Relaxed structures: TiAl7

In TiAl7, one Ti atom in 9 was replaced by Nb or Ta. All runs used one cell of 72 atoms, in which the atoms and the lattice relaxed.

TiAl7 (C2/m), relaxed in PBEsol:
{"group": "C2/m", "cell": {"a": 4.979, "b": 2.874, "c": 18.256, "beta": 95.32}, "sites": [["Al", "2a", 0, 0, 0], ["Al", "4i", 0.1249, 0.5, 0.8735], ["Al", "4i", 0.1251, 0, 0.3764], ["Al", "4i", 0.25, 0, 0.7492], ["Ti", "2d", 0, 0.5, 0.5]]}

TiAl7 (C2/m), relaxed in r2SCAN:
{"group": "C2/m", "cell": {"a": 4.965, "b": 2.866, "c": 18.242, "beta": 95.25}, "sites": [["Al", "2a", 0, 0, 0], ["Al", "4i", 0.1248, 0, 0.3752], ["Al", "4i", 0.1249, 0.5, 0.8741], ["Al", "4i", 0.2497, 0.5, 0.2498], ["Ti", "2d", 0, 0.5, 0.5]]}

Nb substituting for Ti in TiAl7 (C2/m), 1 in 9, relaxed in PBEsol:
{"group": "C2/m", "cell": {"a": 14.951, "b": 8.623, "c": 18.26, "beta": 95.37}, "sites": [["Al", "2a", 0, 0, 0], ["Al", "4g", 0, 0.3336, 0], ["Al", "4i", 0.0417, 0, 0.3766], ["Al", "4i", 0.0417, 0.5, 0.8733], ["Al", "4i", 0.0833, 0, 0.7493], ["Al", "4i", 0.0834, 0.5, 0.2507], ["Al", "4i", 0.125, 0, 0.1262], ["Al", "4i", 0.1254, 0.5, 0.6244], ["Al", "4i", 0.1666, 0.5, 0], ["Al", "4i", 0.2083, 0, 0.8736], ["Al", "4i", 0.2087, 0.5, 0.3764], ["Al", "4i", 0.2496, 0, 0.2507], ["Al", "8j", 0.0418, 0.3329, 0.3756], ["Al", "8j", 0.0418, 0.1665, 0.8736], ["Al", "8j", 0.0834, 0.1663, 0.2506], ["Al", "8j", 0.0835, 0.3331, 0.7493], ["Al", "8j", 0.125, 0.3333, 0.1264], ["Al", "8j", 0.1251, 0.1662, 0.6236], ["Al", "8j", 0.1667, 0.1667, 0], ["Al", "8j", 0.2084, 0.1667, 0.3766], ["Al", "8j", 0.2084, 0.3334, 0.8737], ["Al", "8j", 0.25, 0.3333, 0.2507], ["Nb", "2d", 0, 0.5, 0.5], ["Ti", "4h", 0, 0.1676, 0.5], ["Ti", "4i", 0.1666, 0, 0.4999], ["Ti", "8j", 0.1661, 0.3337, 0.5]]}

Nb substituting for Ti in TiAl7 (C2/m), 1 in 9, relaxed in r2SCAN:
{"group": "C2/m", "cell": {"a": 14.902, "b": 8.608, "c": 18.243, "beta": 95.3}, "sites": [["Al", "2b", 0, 0.5, 0], ["Al", "4g", 0, 0.1665, 0], ["Al", "4i", 0.0415, 0.5, 0.3752], ["Al", "4i", 0.0417, 0, 0.8739], ["Al", "4i", 0.0834, 0.5, 0.7503], ["Al", "4i", 0.0834, 0, 0.2497], ["Al", "4i", 0.125, 0.5, 0.1256], ["Al", "4i", 0.1256, 0, 0.6256], ["Al", "4i", 0.1666, 0, 0], ["Al", "4i", 0.2083, 0.5, 0.8741], ["Al", "4i", 0.2084, 0, 0.3751], ["Al", "4i", 0.2496, 0.5, 0.2497], ["Al", "8j", 0.0416, 0.1672, 0.3744], ["Al", "8j", 0.0418, 0.3335, 0.8742], ["Al", "8j", 0.0834, 0.3337, 0.2496], ["Al", "8j", 0.0835, 0.1668, 0.7503], ["Al", "8j", 0.125, 0.1667, 0.1259], ["Al", "8j", 0.1252, 0.3338, 0.6249], ["Al", "8j", 0.1667, 0.3333, 0], ["Al", "8j", 0.2082, 0.3334, 0.3752], ["Al", "8j", 0.2084, 0.1667, 0.8742], ["Al", "8j", 0.2499, 0.1667, 0.2497], ["Nb", "2c", 0, 0, 0.5], ["Ti", "4h", 0, 0.3326, 0.5], ["Ti", "4i", 0.1666, 0.5, 0.4999], ["Ti", "8j", 0.1662, 0.1664, 0.5]]}

Ta substituting for Ti in TiAl7 (C2/m), 1 in 9, relaxed in PBEsol:
{"group": "C2/m", "cell": {"a": 14.946, "b": 8.626, "c": 18.26, "beta": 95.37}, "sites": [["Al", "2a", 0, 0, 0], ["Al", "4g", 0, 0.3336, 0], ["Al", "4i", 0.0416, 0, 0.3767], ["Al", "4i", 0.0418, 0.5, 0.8733], ["Al", "4i", 0.0833, 0, 0.7493], ["Al", "4i", 0.0834, 0.5, 0.2507], ["Al", "4i", 0.125, 0, 0.1262], ["Al", "4i", 0.1253, 0.5, 0.6242], ["Al", "4i", 0.1666, 0.5, 0], ["Al", "4i", 0.2083, 0, 0.8736], ["Al", "4i", 0.2086, 0.5, 0.3764], ["Al", "4i", 0.2497, 0, 0.2507], ["Al", "8j", 0.0417, 0.333, 0.3758], ["Al", "8j", 0.0418, 0.1665, 0.8736], ["Al", "8j", 0.0834, 0.1663, 0.2507], ["Al", "8j", 0.0835, 0.3331, 0.7493], ["Al", "8j", 0.1249, 0.3333, 0.1264], ["Al", "8j", 0.1251, 0.1661, 0.6236], ["Al", "8j", 0.1667, 0.1667, 0], ["Al", "8j", 0.2084, 0.1667, 0.3767], ["Al", "8j", 0.2085, 0.3334, 0.8737], ["Al", "8j", 0.2499, 0.3332, 0.2507], ["Ta", "2d", 0, 0.5, 0.5], ["Ti", "4h", 0, 0.168, 0.5], ["Ti", "4i", 0.1666, 0, 0.5], ["Ti", "8j", 0.1659, 0.334, 0.5]]}

Ta substituting for Ti in TiAl7 (C2/m), 1 in 9, relaxed in r2SCAN:
{"group": "C2/m", "cell": {"a": 14.909, "b": 8.603, "c": 18.239, "beta": 95.31}, "sites": [["Al", "2a", 0, 0, 0], ["Al", "4g", 0, 0.3336, 0], ["Al", "4i", 0.0415, 0, 0.3753], ["Al", "4i", 0.0417, 0.5, 0.8739], ["Al", "4i", 0.0834, 0.5, 0.2498], ["Al", "4i", 0.0834, 0, 0.7503], ["Al", "4i", 0.125, 0, 0.1257], ["Al", "4i", 0.1253, 0.5, 0.6254], ["Al", "4i", 0.1666, 0.5, 0], ["Al", "4i", 0.2083, 0, 0.8741], ["Al", "4i", 0.2085, 0.5, 0.3751], ["Al", "4i", 0.2496, 0, 0.2497], ["Al", "8j", 0.0416, 0.3332, 0.3746], ["Al", "8j", 0.0417, 0.1665, 0.8741], ["Al", "8j", "1/12", 0.1663, 0.2497], ["Al", "8j", 0.0835, 0.3332, 0.7502], ["Al", "8j", 0.125, 0.3333, 0.1259], ["Al", "8j", 0.1252, 0.1662, 0.6249], ["Al", "8j", 0.1667, 0.1667, 0], ["Al", "8j", 0.2083, 0.1667, 0.3753], ["Al", "8j", 0.2084, 0.3334, 0.8742], ["Al", "8j", 0.2499, 0.3333, 0.2497], ["Ta", "2d", 0, 0.5, 0.5], ["Ti", "4h", 0, 0.1678, 0.5], ["Ti", "4i", 0.1666, 0, 0.4999], ["Ti", "8j", 0.166, 0.3339, 0.5]]}
